Crystal record: Pt6ZnSb (Fm-3m)

The starting structure is a calculated one, made by putting other elements into a structure from the Materials Project or the Crystallography Open Database and relaxing it with the learned potential PET-OMat.

How was it computed?
We optimised the atoms and lattice with plane-wave r2SCAN in our DFT code, keeping the symmetry. For comparison we relaxed it with the hybrid HSE06 (our DFT code) and PBEsol (our DFT code).

Computing times, on virtual CPUs of a shared AMD EPYC server
Method | k-points | One run
r2SCAN (our DFT code) | 9×9×9 | 35 s on 1 CPU
r2SCAN (VASP) | 9×9×9 | not given
PBEsol (our DFT code) | 9×9×9 | 26 s on 1 CPU
r2SCAN+SOC (our DFT code) | 9×9×9 | 79 s on 1 CPU
HSE06 (our DFT code) | 7×7×7 | 29 s on 8 CPUs
One run is the wall time to compute the 8-atom cell from scratch, at fixed geometry with those k-points, plus any analysis of its bands, orbitals and charges, which differs between methods.

HSE06 tends to make a metal's bands too wide and its moments too large, so a GGA is often nearer to measurement. The density of states is a broadened average over interpolated bands, and can be 20% or more from the value at the Fermi level itself.

Where are the atoms?
The crystal is cubic (Fm-3m). Its primitive cell in extended XYZ format, in Å:
8
Lattice="0 3.9702 3.9702 3.9702 0 3.9702 3.9702 3.9702 0" pbc="T T T"
Zn 0 0 0
Sb 3.97 3.97 3.97
Pt 0 1.985 1.985
Pt 1.985 3.97 1.985
Pt 3.97 1.985 1.985
Pt 1.985 0 1.985
Pt 1.985 1.985 3.97
Pt 1.985 1.985 0

What is known of its stability?
At 0 K, r2SCAN finds it unstable, with imaginary vibration at the zone centre (down to 41i cm⁻¹).

What does the calculation predict?
Property | r2SCAN | HSE06 | PBEsol
Formation energy (eV/atom) | −0.289 | −0.416 | −0.275
Volume per atom (Å³) | 15.64 | 15.52 | 15.41
Bulk modulus (GPa) | n/a | n/a | 234
Density of states at E_F (states/eV per atom) | 0.60 | 0.47 | 0.61
Shear modulus (GPa) | n/a | n/a | 67
Debye temperature from elasticity (K) | n/a | n/a | 257

It has no band gap in r2SCAN, and the states at the Fermi level are mainly Pt d. It has none in HSE06 either. The machine-learned potential PET-OMat-S disagrees on the shear modulus, giving 44 GPa.